Crystal record: SrCaZnWO6 (Pc)

This crystal was derived from Sr2ZnWO6 (P21/c) by replacing 50% of the Sr by Ca in an ordered pattern.

Structure relaxed by LDA in the program VASP. Also run on that structure: the hybrid HSE06 (VASP). Relaxed separately: the machine-learned potential PET-OMAD-S.

Computing times, on virtual CPUs of a shared server
Method | k-points | One run
LDA (VASP) | 5×4×3 | 5.4 min on 2 CPUs
TPSS (VASP) | 5×4×3 | 5.2 min on 16 CPUs
HSE06 (VASP) | 3×2×2 | 9.1 min on 16 CPUs
PET-OMAD-S | n/a | under 1 s on 1 CPU
One run is the wall time to compute the 20-atom cell from scratch, at fixed geometry with those k-points, plus any analysis of its bands, orbitals and charges, which differs between methods.

The HSE06 k-mesh misses a band edge, which was reached by a step of 0.17 eV along the LDA bands. Spin-orbit coupling is left out of the properties listed below, though the crystal holds W.

data_SrCaZnWO6
_symmetry_space_group_name_H-M 'Pc'
_symmetry_Int_Tables_number 7
_cell_length_a 5.451
_cell_length_b 5.562
_cell_length_c 9.435
_cell_angle_alpha 90
_cell_angle_beta 125.17
_cell_angle_gamma 90
loop_
_atom_site_label
_atom_site_fract_x
_atom_site_fract_y
_atom_site_fract_z
O1 0.2655 0.5367 0.4524
O2 0.75 0.0205 0.0409
O3 0.1923 0.0414 0.4663
O4 0.8318 0.5563 0.0453
O5 0.3244 0.2244 0.2587
O6 0.6474 0.7309 0.2411
Zn1 0.9979 0.7446 0.4984
Ca1 0.2332 0.1954 0.746
Sr1 0.7567 0.2836 0.2501
W1 0.5008 0.7486 0.0009

Property | Method and value
Band gap (eV) | LDA gives 2.98, HSE06 gives 4.39
Formation energy (eV/atom) | LDA gives −2.849
Volume per atom (Å³) | LDA gives 11.69, PET-OMAD-S gives 12.01
Bulk modulus (GPa) | PET-OMAD-S gives 145

In LDA the gap is nearly direct; the valence edge is mainly O p and Zn d; the conduction edge is mainly W d.

At 0 K, PET-OMAD-S finds no imaginary vibration in a supercell of 80 atoms. Its LDA energy of mixing from Sr2ZnWO6 and Ca2ZnWO6 in the P21/c structure is +10 meV/atom.